Relaxed structures: Ga2Te5

Films of Ga2Te5 with (100) faces were cut to different thicknesses. Each has the bulk's composition, and bare surfaces. The in-plane lattice was held at the bulk's, and all atoms relaxed.

Ga2Te5 (I4/m), relaxed in PBE (SIESTA):
{"group": "I4/m", "cell": {"a": 8.186, "c": 7.002}, "sites": [["Ga", "4d", 0, 0.5, 0.25], ["Te", "2a", 0, 0, 0], ["Te", "8h", 0.1714, 0.316, 0.5]]}

The (100) surface of Ga2Te5 (I4/m), 3.9 Å film, relaxed in r2SCAN (VASP):
7
Lattice="8.1426 0 0 0 6.9164 0 0 0 16.058" pbc="T T F"
Te 6.572 0 6.743
Te 1.44 3.458 6.69
Ga 0 1.629 8.029
Te 4.071 3.458 8.029
Ga 0 5.287 8.029
Te 1.571 0 9.315
Te 6.702 3.458 9.368

The (100) surface of Ga2Te5 (I4/m), 3.9 Å film, relaxed in PBEsol (VASP):
7
Lattice="7.8707 0 0 0 6.811 0 0 0 16.058" pbc="T T F"
Te 1.371 3.405 6.6
Te 6.139 0 6.93
Ga 0 1.609 8.029
Te 3.935 3.405 8.029
Ga 0 5.202 8.029
Te 1.732 0 9.128
Te 6.5 3.405 9.458

The (100) surface of Ga2Te5 (I4/m), 3.9 Å film, relaxed in PBE (SIESTA):
7
Lattice="8.1818 0 0 0 6.9988 0 0 0 16.058" pbc="T T F"
Te 1.439 3.499 6.618
Te 6.536 0 6.766
Ga 0 1.657 8.029
Te 4.091 3.499 8.029
Ga 0 5.342 8.029
Te 1.646 0 9.292
Te 6.743 3.499 9.44

The (100) surface of Ga2Te5 (I4/m), 7.9 Å film, relaxed in r2SCAN (VASP):
14
Lattice="8.1426 0 0 0 6.9164 0 0 0 19.9935" pbc="T T F"
Te 6.758 0 6.418
Te 1.426 3.458 6.585
Ga 8.016 1.724 7.859
Ga 8.016 5.192 7.859
Te 4.012 3.458 8.224
Te 1.376 0 9.351
Te 6.787 3.458 9.461
Te 5.427 0 10.533
Te 2.695 3.458 10.643
Te 0.059 0 11.77
Ga 4.198 1.734 12.134
Ga 4.198 5.182 12.134
Te 2.646 0 13.409
Te 5.456 3.458 13.576

The (100) surface of Ga2Te5 (I4/m), 7.9 Å film, relaxed in PBEsol (VASP):
14
Lattice="7.8707 0 0 0 6.811 0 0 0 19.9935" pbc="T T F"
Te 6.413 0 6.532
Te 1.396 3.405 6.578
Ga 7.759 1.7 7.918
Ga 7.759 5.111 7.918
Te 3.918 3.405 8.274
Te 1.444 0 9.367
Te 6.607 3.405 9.609
Te 5.199 0 10.384
Te 2.491 3.405 10.626
Te 0.017 0 11.72
Ga 4.047 1.705 12.076
Ga 4.047 5.106 12.076
Te 2.539 0 13.415
Te 5.393 3.405 13.461

The (100) surface of Ga2Te5 (I4/m), 7.9 Å film, relaxed in PBE (SIESTA):
14
Lattice="8.1818 0 0 0 6.9988 0 0 0 19.9935" pbc="T T F"
Te 6.722 0 6.407
Te 1.454 3.499 6.509
Ga 8.063 1.745 7.826
Ga 8.063 5.254 7.826
Te 4.032 3.499 8.23
Te 1.449 0 9.318
Te 6.845 3.499 9.501
Te 5.428 0 10.492
Te 2.642 3.499 10.675
Te 0.059 0 11.763
Ga 4.21 1.755 12.167
Ga 4.21 5.244 12.167
Te 2.637 0 13.485
Te 5.55 3.499 13.586

The (100) surface of Ga2Te5 (I4/m), 11.8 Å film, relaxed in r2SCAN (VASP):
21
Lattice="8.1426 0 0 0 6.9164 0 0 0 23.9289" pbc="T T F"
Te 6.65 0 6.452
Te 1.353 3.458 6.576
Ga 8.006 1.673 7.875
Ga 8.006 5.243 7.875
Te 3.902 3.458 8.16
Te 1.4 0 9.275
Te 6.732 3.458 9.439
Te 5.472 0 10.483
Te 2.594 3.458 10.602
Te 0 0 11.964
Ga 4.071 1.661 11.964
Ga 4.071 5.256 11.964
Te 5.549 3.458 13.327
Te 2.671 0 13.446
Te 1.41 3.458 14.489
Te 6.743 0 14.653
Te 4.24 3.458 15.769
Ga 0.137 1.673 16.053
Ga 0.137 5.243 16.053
Te 6.789 3.458 17.353
Te 1.493 0 17.477

The (100) surface of Ga2Te5 (I4/m), 11.8 Å film, relaxed in PBEsol (VASP):
21
Lattice="7.8707 0 0 0 6.811 0 0 0 23.9289" pbc="T T F"
Te 6.292 0 6.653
Te 1.276 3.405 6.657
Ga 7.724 1.646 8.028
Ga 7.724 5.165 8.028
Te 3.777 3.405 8.273
Te 1.476 0 9.35
Te 6.501 3.405 9.67
Te 5.27 0 10.396
Te 2.378 3.405 10.676
Te 0 0 11.964
Ga 3.935 1.636 11.964
Ga 3.935 5.175 11.964
Te 5.493 3.405 13.253
Te 2.601 0 13.533
Te 1.37 3.405 14.258
Te 6.395 0 14.579
Te 4.093 3.405 15.656
Ga 0.146 1.646 15.901
Ga 0.146 5.165 15.901
Te 1.578 0 17.276
Te 6.594 3.405 17.272

The (100) surface of Ga2Te5 (I4/m), 11.8 Å film, relaxed in PBE (SIESTA):
21
Lattice="8.1818 0 0 0 6.9988 0 0 0 23.9289" pbc="T T F"
Te 6.598 0 6.463
Te 1.344 3.499 6.507
Ga 8.036 1.691 7.863
Ga 8.036 5.308 7.863
Te 3.904 3.499 8.159
Te 1.459 0 9.258
Te 6.756 3.499 9.488
Te 5.491 0 10.405
Te 2.525 3.499 10.635
Te 0 0 11.964
Ga 4.091 1.676 11.964
Ga 4.091 5.323 11.964
Te 5.657 3.499 13.294
Te 2.691 0 13.524
Te 1.426 3.499 14.441
Te 6.723 0 14.671
Te 4.278 3.499 15.77
Ga 0.146 1.691 16.066
Ga 0.146 5.308 16.066
Te 6.838 3.499 17.422
Te 1.583 0 17.466
